Relaxed structures: AgTa2Sb3

One point defect at a time was put into AgTa2Sb3: Ag vacancy; Sb vacancy (8-fold site); Sb vacancy (5-fold site). The perfect cell has 24 atoms. Its lattice was held, and the atoms relaxed.

A neutral Ag vacancy in AgTa2Sb3 (P-4m2), 24-atom cell, relaxed in PBEsol:
{"group": "I-4m2", "cell": {"a": 7.657, "c": 16.66}, "sites": [["Ag", "2b", 0, 0, 0.5], ["Ag", "4f", 0, 0.5, 0.0004], ["Sb", "8g", 0.2384, 0.2384, 0], ["Sb", "8i", 0, 0.2502, 0.1923], ["Sb", "8i", 0, 0.2511, 0.6911], ["Ta", "8i", 0, 0.2492, 0.8678], ["Ta", "8i", 0, 0.2494, 0.3685]]}

A neutral Sb vacancy (8-fold site) in AgTa2Sb3 (P-4m2), 24-atom cell, relaxed in PBEsol:
{"group": "I-4m2", "cell": {"a": 7.657, "c": 16.66}, "sites": [["Ag", "8g", 0.2169, 0.2169, 0], ["Sb", "2b", 0, 0, 0.5], ["Sb", "4f", 0, 0.5, 0.0011], ["Sb", "8i", 0, 0.2471, 0.3088], ["Sb", "8i", 0, 0.249, 0.8095], ["Ta", "8i", 0, 0.2515, 0.6297], ["Ta", "8i", 0, 0.256, 0.1355]]}

A neutral Sb vacancy (5-fold site) in AgTa2Sb3 (P-4m2), 24-atom cell, relaxed in PBEsol:
23
Lattice="0 7.6574 0 -7.6574 0 0 3.8287 3.8287 8.3298" pbc="T T T"
Sb -5.767 1.914 0.046
Sb -1.89 1.914 0.046
Ag 0 3.838 0.089
Ag 0 7.648 0.089
Ta -5.677 3.88 2.208
Ta -1.981 3.88 2.208
Ta -5.677 7.606 2.208
Ta -1.981 7.606 2.208
Sb -3.829 1.914 3.206
Sb -3.829 5.743 3.204
Sb 0 5.743 3.173
Sb -1.895 3.81 5.099
Sb 1.895 3.81 5.099
Sb -1.895 7.677 5.099
Sb 1.895 7.677 5.099
Ta -3.829 5.743 6.129
Ta 0 5.743 6.128
Ta -3.829 9.572 6.134
Ta 0 9.572 6.071
Ag 0 3.844 8.302
Ag 0 7.642 8.302
Sb -1.892 9.572 8.305
Sb 1.892 9.572 8.305
